Relaxed structures: HfNb2CN2

Films of HfNb2CN2 were cut with (100) or (110) faces. Each has the bulk's composition, and bare surfaces. The in-plane lattice was held at the bulk's, and all atoms relaxed.

The (100) surface of HfNb2CN2 (I4mm), 9.4 Å film, relaxed in r2SCAN:
36
Lattice="13.6486 0 0 0 3.1514 0 0 0 20.8365" pbc="T T F"
C 6.732 1.576 6.482
N 11.692 1.576 6.451
N 2.338 1.576 6.611
Nb 8.729 1.576 6.565
Nb 0.165 1.576 6.676
Hf 4.505 1.576 6.717
Hf 11.396 0 7.736
N 9.12 0 7.892
C 0.004 0 7.992
Nb 2.212 0 8.08
Nb 6.85 0 8.083
N 4.524 0 8.191
Nb 8.955 1.576 9.445
N 11.314 1.576 9.507
Nb 0.148 1.576 9.559
C 6.794 1.576 9.708
N 2.313 1.576 9.797
Hf 4.574 1.576 9.783
N 9.137 0 11.04
Hf 11.398 0 11.053
C 13.618 0 11.129
N 4.49 0 11.329
Nb 6.972 0 11.278
Nb 2.13 0 11.392
N 11.348 1.576 12.645
Nb 0.026 1.576 12.754
C 6.828 1.576 12.845
Nb 9.036 1.576 12.756
N 2.296 1.576 12.945
Hf 4.572 1.576 13.101
Hf 11.329 0 14.119
Nb 6.989 0 14.16
N 9.163 0 14.225
Nb 1.905 0 14.272
N 4.867 0 14.385
C 13.556 0 14.354

The (100) surface of HfNb2CN2 (I4mm), 9.4 Å film, relaxed in PBEsol:
36
Lattice="13.4913 0 0 0 3.1355 0 0 0 20.8365" pbc="T T F"
C 6.731 1.568 6.488
N 11.449 1.568 6.503
N 2.273 1.568 6.582
Nb 0.111 1.568 6.694
Hf 4.469 1.568 6.651
Nb 8.765 1.568 6.659
Hf 11.257 0 7.843
C 0.003 0 8.022
N 8.992 0 7.97
Nb 2.192 0 8.055
N 4.482 0 8.111
Nb 6.769 0 8.074
Nb 8.879 1.568 9.52
Nb 0.098 1.568 9.592
N 11.203 1.568 9.579
Hf 4.513 1.568 9.7
C 6.723 1.568 9.684
N 2.273 1.568 9.755
N 9.019 0 11.081
Hf 11.259 0 11.136
Nb 6.844 0 11.244
C 13.469 0 11.152
Nb 2.134 0 11.316
N 4.458 0 11.257
N 11.228 1.568 12.726
Nb 0.023 1.568 12.762
C 6.749 1.568 12.815
Nb 8.938 1.568 12.782
N 2.246 1.568 12.866
Hf 4.511 1.568 12.993
Nb 6.857 0 14.143
Nb 2.019 0 14.177
Hf 11.215 0 14.186
N 4.703 0 14.334
N 9.019 0 14.254
C 13.477 0 14.349

The (110) surface of HfNb2CN2 (I4mm), 11.1 Å film, relaxed in r2SCAN:
30
Lattice="4.4567 0 0 -2.2283 6.8243 0 0 0 21.866" pbc="T T F"
C 0 6.808 6.294
N 0 2.305 6.412
N 2.228 4.494 6.505
Hf 0 4.58 6.533
Nb 0 0.084 6.616
Nb 2.228 2.136 6.684
Nb 2.228 0.114 8.678
Nb 0 2.132 8.671
N 0 4.535 8.656
Hf 2.228 4.61 8.721
C 2.228 6.786 8.724
N 2.228 2.352 8.776
Nb 0 0.104 10.933
Nb 2.228 2.119 10.933
N 0 2.339 10.933
N 2.228 4.531 10.933
Hf 0 4.602 10.933
C 0 6.797 10.933
N 2.228 2.352 13.09
Hf 2.228 4.61 13.145
C 2.228 6.786 13.142
Nb 2.228 0.114 13.188
Nb 0 2.132 13.195
N 0 4.535 13.21
Nb 0 0.084 15.25
Nb 2.228 2.136 15.182
Hf 0 4.58 15.333
N 2.228 4.494 15.361
N 0 2.305 15.454
C 0 6.808 15.572

The (110) surface of HfNb2CN2 (I4mm), 11.1 Å film, relaxed in PBEsol:
30
Lattice="4.4343 0 0 -2.2172 6.7457 0 0 0 21.866" pbc="T T F"
C 0 6.744 6.333
N 0 2.265 6.432
N 2.217 4.454 6.497
Nb 0 0.066 6.642
Hf 0 4.521 6.555
Nb 2.217 2.144 6.707
Nb 2.217 0.09 8.703
Nb 0 2.131 8.693
N 0 4.486 8.67
Hf 2.217 4.546 8.733
C 2.217 6.72 8.735
N 2.217 2.301 8.778
Nb 0 0.085 10.933
Nb 2.217 2.12 10.933
N 0 2.294 10.933
Hf 0 4.538 10.933
N 2.217 4.483 10.933
C 0 6.727 10.933
N 2.217 2.301 13.088
Hf 2.217 4.546 13.133
C 2.217 6.72 13.131
Nb 2.217 0.09 13.163
Nb 0 2.131 13.173
N 0 4.486 13.196
Nb 0 0.066 15.224
Nb 2.217 2.144 15.159
Hf 0 4.521 15.311
N 0 2.265 15.434
N 2.217 4.454 15.369
C 0 6.744 15.533
